Computed properties of Mg3Sc2Au2Zn (P-4m2)

The starting structure is a calculated one from the Open Quantum Materials Database.

Method
r2SCAN: meta-GGA DFT, gave the structure
HSE06: hybrid DFT, relaxed for itself

Computing times, on virtual CPUs of a shared AMD EPYC server
Method | k-points | One run
r2SCAN | 9×9×6 | 77 s on 1 CPU
r2SCAN+D3(BJ)-ATM | 9×9×6 | 53 s on 1 CPU
HSEsol | 7×7×5 | 44 s on 6 CPUs
HSE06 | 7×7×5 | 46 s on 6 CPUs
One run is the wall time to compute the 8-atom cell from scratch, at fixed geometry with those k-points, plus any analysis of its bands, orbitals and charges, which differs between methods.

The resistivity is only the part that phonons cause in a perfect, ordered crystal, by the Boltzmann equation with harmonic phonons and no thermal expansion. In tests, half of 74 compounds measured 1.1 to 2 times r2SCAN's value, or 1.2 to 2.1 times PBEsol's, in part from their defects. A quarter measured more, carbides often several times as much, and a few about a third less than was computed. Spin-orbit coupling is left out, and can matter with Au: in tests with Ta, W, Re, Ir and Pt, leaving it out put the resistivity 4 to 36% low. The mean over directions is the inverse of the mean conductivity, and is near a polycrystal's value. HSE06 tends to make a metal's bands too wide and its moments too large, so a GGA is often nearer to measurement.

Structure
{"space_group": "P-4m2 (No. 115)", "abc_angstrom": [4.711, 4.711, 6.684], "angles": [90, 90, 90], "sites": [["Mg", "1a", 0, 0, 0], ["Mg", "2g", 0.5, 0, 0.2568], ["Sc", "2g", 0, 0.5, 0.2637], ["Zn", "1c", 0.5, 0.5, 0.5], ["Au", "1b", 0.5, 0.5, 0], ["Au", "1d", 0, 0, 0.5]]}

Stability
At 0 K, r2SCAN finds no imaginary vibration in a supercell of 144 atoms.

Properties
Property | Method and value
Formation energy (eV/atom) | r2SCAN gives −0.520, HSE06 gives −0.498
Volume per atom (Å³) | r2SCAN gives 18.54, HSE06 gives 18.75
Resistivity from phonons at 300 K (mean over directions), in μΩ cm | r2SCAN gives 24.2

It has no band gap in r2SCAN. It has none in HSEsol or HSE06 either.